TlGa3AlSb5 (R3m)

This crystal was derived from InGa3AlP5 (R3m; itself made from GaP by substitution) by replacing In by Tl, then replacing P by Sb.

The geometry is from r2SCAN (VASP, 520 eV cutoff) under symmetry constraints. Values from PBEsol (VASP) and the machine-learned potential PET-MAD-S 1.6+D3(BJ) follow a separate relaxation.

Computing times, on virtual CPUs of a shared Intel Xeon server
Method | k-points | One run
r2SCAN (VASP) | 7×7×7 | 5.1 min on 4 CPUs
PBEsol (VASP) | 7×7×7 | 4 min on 2 CPUs
SCAN (VASP) | 7×7×7 | 26 min on 4 CPUs
HSE06 (VASP) | 4×4×4 | 14 min on 16 CPUs
PET-MAD-S 1.6+D3(BJ) | n/a | under 1 s on 1 CPU
One run is the wall time to compute the 10-atom cell from scratch, at fixed geometry with those k-points, plus any analysis of its bands, orbitals and charges, which differs between methods.

The crystal is trigonal (R3m). Its primitive cell in POSCAR format:
TlGa3AlSb5
1.0
-4.4191 0 0
2.2096 -3.8271 0
2.2096 1.2757 18.1043
Al Sb Ga Tl
1 5 3 1
Direct
0.002 0.001 0.003
0.9032 0.9516 0.8548
0.1075 0.5538 0.6613
0.2929 0.1465 0.4394
0.4969 0.7484 0.2453
0.7005 0.3502 0.0507
0.2049 0.6025 0.8074
0.595 0.7975 0.3925
0.7988 0.3994 0.1981
0.3984 0.1992 0.5975

Al has 4 Sb at 2.68 to 2.69 Å; Tl has 4 Sb at 2.80 to 2.86 Å; Ga has 4 Sb at 2.64 to 2.69 Å.

Property | Method and value
Formation energy (eV/atom) | r2SCAN gives −0.147, PBEsol gives −0.037, PET-MAD-S 1.6+D3(BJ) gives −0.130
Volume per atom (Å³) | r2SCAN gives 30.62, PBEsol gives 30.28, PET-MAD-S 1.6+D3(BJ) gives 30.15
Bulk modulus (GPa) | PET-MAD-S 1.6+D3(BJ) gives 48

It has no band gap in r2SCAN.

At 0 K, PET-MAD-S 1.6+D3(BJ) finds no imaginary vibration in a supercell of 40 atoms.